Relaxed structures: InGaAl4P6

Biaxial strain was applied to InGaAl4P6 in the (0001) plane. Positive strain is tensile. Indices refer to the conventional cell of the ordered crystal (P3m1). The atoms and the rest of the lattice relaxed, so that the only stress is the imposed one.

InGaAl4P6 (P3m1), relaxed in MS0 (VASP):
{"group": "P3m1", "cell": {"a": 3.922, "c": 19.24}, "sites": [["Al", "1a", 0, 0, 0.8267], ["Al", "1b", "1/3", "2/3", 0.4999], ["Al", "1c", "2/3", "1/3", 0.1739], ["Al", "1c", "2/3", "1/3", 0.6633], ["Ga", "1a", 0, 0, 0.3362], ["In", "1b", "1/3", "2/3", 0.9989], ["P", "1a", 0, 0, 0.2131], ["P", "1a", 0, 0, 0.7034], ["P", "1b", "1/3", "2/3", 0.3768], ["P", "1b", "1/3", "2/3", 0.8661], ["P", "1c", "2/3", "1/3", 0.0515], ["P", "1c", "2/3", "1/3", 0.54]]}

InGaAl4P6 (P3m1), -1% biaxial strain in the (0001) plane, relaxed in r2SCAN (our DFT code):
{"group": "P3m1", "cell": {"a": 3.88, "c": 19.33}, "sites": [["Al", "1a", 0, 0, 0.8263], ["Al", "1b", "1/3", "2/3", 0.4994], ["Al", "1c", "2/3", "1/3", 0.1737], ["Al", "1c", "2/3", "1/3", 0.6627], ["Ga", "1a", 0, 0, 0.3363], ["In", "1b", "1/3", "2/3", 0.9983], ["P", "1a", 0, 0, 0.2139], ["P", "1a", 0, 0, 0.7036], ["P", "1b", "1/3", "2/3", 0.377], ["P", "1b", "1/3", "2/3", 0.8666], ["P", "1c", "2/3", "1/3", 0.052], ["P", "1c", "2/3", "1/3", 0.5401]]}

InGaAl4P6 (P3m1), -1% biaxial strain in the (0001) plane, relaxed in PBEsol (our DFT code):
{"group": "P3m1", "cell": {"a": 3.872, "c": 19.287}, "sites": [["Al", "1a", 0, 0, 0.8265], ["Al", "1b", "1/3", "2/3", 0.4993], ["Al", "1c", "2/3", "1/3", 0.1736], ["Al", "1c", "2/3", "1/3", 0.6628], ["Ga", "1a", 0, 0, 0.3363], ["In", "1b", "1/3", "2/3", 0.9982], ["P", "1a", 0, 0, 0.2139], ["P", "1a", 0, 0, 0.7037], ["P", "1b", "1/3", "2/3", 0.3768], ["P", "1b", "1/3", "2/3", 0.8669], ["P", "1c", "2/3", "1/3", 0.0518], ["P", "1c", "2/3", "1/3", 0.5401]]}

InGaAl4P6 (P3m1), -1% biaxial strain in the (0001) plane, relaxed in MS0 (VASP):
{"group": "P3m1", "cell": {"a": 3.883, "c": 19.339}, "sites": [["Al", "1a", 0, 0, 0.8257], ["Al", "1b", "1/3", "2/3", 0.4996], ["Al", "1c", "2/3", "1/3", 0.1741], ["Al", "1c", "2/3", "1/3", 0.6623], ["Ga", "1a", 0, 0, 0.3373], ["In", "1b", "1/3", "2/3", 0.9982], ["P", "1a", 0, 0, 0.2145], ["P", "1a", 0, 0, 0.7029], ["P", "1b", "1/3", "2/3", 0.3775], ["P", "1b", "1/3", "2/3", 0.8659], ["P", "1c", "2/3", "1/3", 0.0521], ["P", "1c", "2/3", "1/3", 0.5399]]}

InGaAl4P6 (P3m1), -2% biaxial strain in the (0001) plane, relaxed in r2SCAN (our DFT code):
{"group": "P3m1", "cell": {"a": 3.841, "c": 19.432}, "sites": [["Al", "1a", 0, 0, 0.8259], ["Al", "1b", "1/3", "2/3", 0.499], ["Al", "1c", "2/3", "1/3", 0.1735], ["Al", "1c", "2/3", "1/3", 0.6623], ["Ga", "1a", 0, 0, 0.336], ["In", "1b", "1/3", "2/3", 0.9977], ["P", "1a", 0, 0, 0.2144], ["P", "1a", 0, 0, 0.7039], ["P", "1b", "1/3", "2/3", 0.3773], ["P", "1b", "1/3", "2/3", 0.867], ["P", "1c", "2/3", "1/3", 0.0525], ["P", "1c", "2/3", "1/3", 0.5404]]}

InGaAl4P6 (P3m1), -2% biaxial strain in the (0001) plane, relaxed in PBEsol (our DFT code):
{"group": "P3m1", "cell": {"a": 3.833, "c": 19.398}, "sites": [["Al", "1a", 0, 0, 0.8261], ["Al", "1b", "1/3", "2/3", 0.4989], ["Al", "1c", "2/3", "1/3", 0.1733], ["Al", "1c", "2/3", "1/3", 0.6624], ["Ga", "1a", 0, 0, 0.3359], ["In", "1b", "1/3", "2/3", 0.9976], ["P", "1a", 0, 0, 0.2145], ["P", "1a", 0, 0, 0.7041], ["P", "1b", "1/3", "2/3", 0.3771], ["P", "1b", "1/3", "2/3", 0.8674], ["P", "1c", "2/3", "1/3", 0.0523], ["P", "1c", "2/3", "1/3", 0.5405]]}

InGaAl4P6 (P3m1), -2% biaxial strain in the (0001) plane, relaxed in MS0 (VASP):
{"group": "P3m1", "cell": {"a": 3.843, "c": 19.434}, "sites": [["Al", "1a", 0, 0, 0.8258], ["Al", "1b", "1/3", "2/3", 0.499], ["Al", "1c", "2/3", "1/3", 0.1737], ["Al", "1c", "2/3", "1/3", 0.6621], ["Ga", "1a", 0, 0, 0.3364], ["In", "1b", "1/3", "2/3", 0.9977], ["P", "1a", 0, 0, 0.2145], ["P", "1a", 0, 0, 0.7036], ["P", "1b", "1/3", "2/3", 0.3775], ["P", "1b", "1/3", "2/3", 0.8666], ["P", "1c", "2/3", "1/3", 0.0527], ["P", "1c", "2/3", "1/3", 0.5403]]}

InGaAl4P6 (P3m1), -3% biaxial strain in the (0001) plane, relaxed in r2SCAN (our DFT code):
{"group": "P3m1", "cell": {"a": 3.801, "c": 19.537}, "sites": [["Al", "1a", 0, 0, 0.8255], ["Al", "1b", "1/3", "2/3", 0.4985], ["Al", "1c", "2/3", "1/3", 0.1732], ["Al", "1c", "2/3", "1/3", 0.6619], ["Ga", "1a", 0, 0, 0.3357], ["In", "1b", "1/3", "2/3", 0.9971], ["P", "1a", 0, 0, 0.215], ["P", "1a", 0, 0, 0.7043], ["P", "1b", "1/3", "2/3", 0.3776], ["P", "1b", "1/3", "2/3", 0.8674], ["P", "1c", "2/3", "1/3", 0.0531], ["P", "1c", "2/3", "1/3", 0.5408]]}

InGaAl4P6 (P3m1), -3% biaxial strain in the (0001) plane, relaxed in PBEsol (our DFT code):
{"group": "P3m1", "cell": {"a": 3.794, "c": 19.512}, "sites": [["Al", "1a", 0, 0, 0.8257], ["Al", "1b", "1/3", "2/3", 0.4984], ["Al", "1c", "2/3", "1/3", 0.173], ["Al", "1c", "2/3", "1/3", 0.6619], ["Ga", "1a", 0, 0, 0.3356], ["In", "1b", "1/3", "2/3", 0.997], ["P", "1a", 0, 0, 0.215], ["P", "1a", 0, 0, 0.7045], ["P", "1b", "1/3", "2/3", 0.3774], ["P", "1b", "1/3", "2/3", 0.8678], ["P", "1c", "2/3", "1/3", 0.0528], ["P", "1c", "2/3", "1/3", 0.5409]]}

InGaAl4P6 (P3m1), -3% biaxial strain in the (0001) plane, relaxed in MS0 (VASP):
{"group": "P3m1", "cell": {"a": 3.804, "c": 19.549}, "sites": [["Al", "1a", 0, 0, 0.8256], ["Al", "1b", "1/3", "2/3", 0.4985], ["Al", "1c", "2/3", "1/3", 0.1734], ["Al", "1c", "2/3", "1/3", 0.6619], ["Ga", "1a", 0, 0, 0.3355], ["In", "1b", "1/3", "2/3", 0.9971], ["P", "1a", 0, 0, 0.2148], ["P", "1a", 0, 0, 0.7043], ["P", "1b", "1/3", "2/3", 0.3776], ["P", "1b", "1/3", "2/3", 0.8672], ["P", "1c", "2/3", "1/3", 0.0532], ["P", "1c", "2/3", "1/3", 0.5407]]}

InGaAl4P6 (P3m1), -3% biaxial strain in the (0001) plane, other dimensions held, relaxed in r2SCAN (our DFT code):
{"group": "P3m1", "cell": {"a": 3.801, "c": 19.232}, "sites": [["Al", "1a", 0, 0, 0.8258], ["Al", "1b", "1/3", "2/3", 0.4989], ["Al", "1c", "2/3", "1/3", 0.1736], ["Al", "1c", "2/3", "1/3", 0.6623], ["Ga", "1a", 0, 0, 0.3361], ["In", "1b", "1/3", "2/3", 0.9974], ["P", "1a", 0, 0, 0.2146], ["P", "1a", 0, 0, 0.7039], ["P", "1b", "1/3", "2/3", 0.3773], ["P", "1b", "1/3", "2/3", 0.8669], ["P", "1c", "2/3", "1/3", 0.0528], ["P", "1c", "2/3", "1/3", 0.5404]]}

InGaAl4P6 (P3m1), -3% biaxial strain in the (0001) plane, other dimensions held, relaxed in PBEsol (our DFT code):
{"group": "P3m1", "cell": {"a": 3.794, "c": 19.179}, "sites": [["Al", "1a", 0, 0, 0.826], ["Al", "1b", "1/3", "2/3", 0.4989], ["Al", "1c", "2/3", "1/3", 0.1735], ["Al", "1c", "2/3", "1/3", 0.6623], ["Ga", "1a", 0, 0, 0.3361], ["In", "1b", "1/3", "2/3", 0.9973], ["P", "1a", 0, 0, 0.2146], ["P", "1a", 0, 0, 0.704], ["P", "1b", "1/3", "2/3", 0.3771], ["P", "1b", "1/3", "2/3", 0.8672], ["P", "1c", "2/3", "1/3", 0.0526], ["P", "1c", "2/3", "1/3", 0.5404]]}

InGaAl4P6 (P3m1), -3% biaxial strain in the (0001) plane, other dimensions held, relaxed in MS0 (VASP):
{"group": "P3m1", "cell": {"a": 3.804, "c": 19.24}, "sites": [["Al", "1a", 0, 0, 0.8256], ["Al", "1b", "1/3", "2/3", 0.4988], ["Al", "1c", "2/3", "1/3", 0.174], ["Al", "1c", "2/3", "1/3", 0.6619], ["Ga", "1a", 0, 0, 0.3365], ["In", "1b", "1/3", "2/3", 0.9977], ["P", "1a", 0, 0, 0.2148], ["P", "1a", 0, 0, 0.7035], ["P", "1b", "1/3", "2/3", 0.3773], ["P", "1b", "1/3", "2/3", 0.8666], ["P", "1c", "2/3", "1/3", 0.0531], ["P", "1c", "2/3", "1/3", 0.5401]]}
